Orthorhombic VWGe2Si2 from first principles

The starting structure is that of WSi2 (I4/mmm), with 1/2 of the Si replaced by Ge and 1/2 of the W replaced by V in one ordered arrangement.

How was it computed?
The geometry is from PBE (GPAW, 500 eV cutoff) under symmetry constraints. Values from the machine-learned potential PET-OMat-S follow a separate relaxation.

Computing times, on virtual CPUs of a shared server
Method | k-points | One run
PBE (GPAW) | 9×9×8 | 3.5 min on 2 CPUs
PET-OMat-S | n/a | under 1 s on 1 CPU
One run is the wall time to compute the 6-atom cell from scratch, at fixed geometry with those k-points, plus any analysis of its bands, orbitals and charges, which differs between methods.

The density of states is a broadened average over interpolated bands, and can be 20% or more from the value at the Fermi level itself.

Where are the atoms?
{"space_group": "Cmmm (No. 65)", "abc_angstrom": [4.606, 8.036, 4.618], "angles": [90, 90, 90], "sites": [["Si", "4j", 0, 0.1593, 0.5], ["V", "2a", 0, 0, 0], ["Ge", "4i", 0, 0.3321, 0], ["W", "2c", 0, 0.5, 0.5]]}

What is known of its stability?
At 0 K, PBE finds no imaginary vibration at the zone centre.

What does the calculation predict?
Property | PBE | PET-OMat-S
Formation energy (eV/atom) | −0.195 | −0.181
Volume per atom (Å³) | 14.24 | 14.22
Bulk modulus (GPa) | 175 | 170
Density of states at E_F (states/eV per atom) | 0.35 | n/a
Shear modulus (GPa) | 141 | 127
Debye temperature from elasticity (K) | 552 | 524
Highest phonon at Γ (cm⁻¹) | 384 | 375

It has no band gap in PBE, and the states at the Fermi level are mainly V d and W d.